SrPtMnGe2 (I-4m2)

This crystal was built from SrPdMnGe2 (I-4m2) by replacing Pd by Pt.

How was it computed?
The geometry is from PBEsol (VASP, 500 eV cutoff) under symmetry constraints. Values from the machine-learned potential MACE-MPA-0 follow a separate relaxation.

Computing times, on virtual CPUs of a shared AMD EPYC server
Method | k-points | One run
PBEsol (VASP) | 9×9×9 | not given
MN15-L (VASP) | 9×9×9 | not given
SCAN (GPAW) | 9×9×9 | 8.2 min on 8 CPUs
MACE-MPA-0 | n/a | under 1 s on 1 CPU
PBEsol+DMFT (w2dynamics) | 10×10×10 | not given
One run is the wall time to compute the 5-atom cell from scratch, at fixed geometry with those k-points, plus any analysis of its bands, orbitals and charges, which differs between methods. DMFT's k-points and times are for primitive cells, which can have fewer atoms, and one run covers its bands and all the iterations of its loop.

The formation energy's elemental references include antiferromagnetic fcc Mn. The anisotropy is the energy with the spins across an axis, as a mean over such directions, less that with them along it. Here that axis is the crystal's main axis of symmetry. It is the spin-orbit part alone, with no dipolar or shape energy, for a perfectly ordered crystal at 0 K, from the magnetic force theorem on a finer k-mesh than the one listed (in the first method, 16×16×16). In tests on 17 metals, PBEsol gave the measured sign for 16, but came within a factor of two for only 10. The spins were started parallel, and another order may lie lower.

Where are the atoms?
The crystal is tetragonal (I-4m2). Its primitive cell in JSON:
{"lattice_angstrom": [[0.0, -4.2286, 0.0], [-4.2286, 0.0, 0.0], [2.1143, -2.1143, -5.3046]], "species": ["Mn", "Ge", "Ge", "Sr", "Pt"], "fractional": [[0.25, 0.25, 0.5], [0.3742, 0.6258, 0.2515], [0.6258, 0.3742, 0.7485], [0.0, 0.0, 0.0], [0.75, 0.75, 0.5]]}

What does the calculation predict?
Formation energy (eV/atom): PBEsol gives −0.569, MACE-MPA-0 gives −0.587
Spin moment per atom (μB): PBEsol gives 0.61
Volume per atom (Å³): PBEsol gives 18.97, MACE-MPA-0 gives 19.86
Magnetocrystalline anisotropy (positive for an easy axis), in meV/atom: PBEsol gives −0.039

It has no band gap in PBEsol, and the states at the Fermi level are mainly Mn d and Pt d. In GPAW, PBEsol gives a magnetocrystalline anisotropy (positive for an easy axis) of 0.004 meV/atom. LDA in the program GPAW disagrees on the spin moment per atom, giving 0.34 μB. MN15-L in the program VASP disagrees on the spin moment per atom, giving 0.79 μB. Dynamical mean-field theory (PBEsol+DMFT in w2dynamics; U = 6 eV and J = 0.76 eV on Mn d) describes the paramagnet at 600 K. Such results depend on U and J. The paramagnet is a bad metal, in which d electrons of Mn scatter too strongly to form quasiparticles, so it has no mass enhancement. It has unscreened d moments of up to 2.9 μB.

What is known of its stability?
At 0 K, MACE-MPA-0 finds no imaginary vibration in a supercell of 40 atoms.